Crystal record: Ce4Pd8CuPtGa6 (I-42m)

This crystal was derived from La2Pd4CuGa3 (P-4m2) by replacing La by Ce, then replacing 50% of the Cu by Pt in an ordered pattern.

PBEsol: plane-wave DFT (VASP), gave the structure
PET-OMat-S: machine-learned potential, relaxed for itself
r2SCAN: meta-GGA DFT (VASP), at the PBEsol geometry
MS0: meta-GGA DFT (VASP), at the PBEsol geometry

Computing times, on virtual CPUs of a shared Intel Xeon server
Method | k-points | One run
PBEsol (VASP) | 6×6×6 | 12 min on 16 CPUs
r2SCAN (VASP) | 6×6×6 | 2.6 h on 16 CPUs
MS0 (VASP) | 6×6×6 | 2.1 h on 16 CPUs
PET-OMat-S | n/a | under 1 s on 1 CPU
One run is the wall time to compute the 20-atom cell from scratch, at fixed geometry with those k-points, plus any analysis of its bands, orbitals and charges, which differs between methods.

MS0 is the first meta-GGA “made simple”. The density of states is a broadened average over interpolated bands, and can be 20% or more from the value at the Fermi level itself. The spins were started parallel, and another order may lie lower.

Formation energy (eV/atom): PBEsol gives −0.681, PET-OMat-S gives −0.708
Spin moment per atom (μB): PBEsol gives 0.11, r2SCAN gives 0.20, MS0 gives 0.21
Volume per atom (Å³): PBEsol gives 18.10, PET-OMat-S gives 19.05
Bulk modulus (GPa): PET-OMat-S gives 94
Density of states within 0.4 eV of E_F (states/eV per atom): r2SCAN gives 0.70, MS0 gives 0.71

It has no band gap in PBEsol.

At 0 K, PET-OMat-S finds no imaginary vibration in a supercell of 80 atoms.

The crystal is tetragonal, I-42m (No. 121), with a = 5.636 Å, c = 22.794 Å. Its sites are Pt 2a (0, 0, 0); Cu 2b (0, 0, 1/2); Ga 4c (0, 1/2, 0), 8i (0.242, 0.242, 0.3156); Pd 4d (0, 1/2, 1/4), 4e (0, 0, 0.2464), 8i (0.234, 0.234, 0.4241); Ce 8i (0.241, 0.241, 0.1173).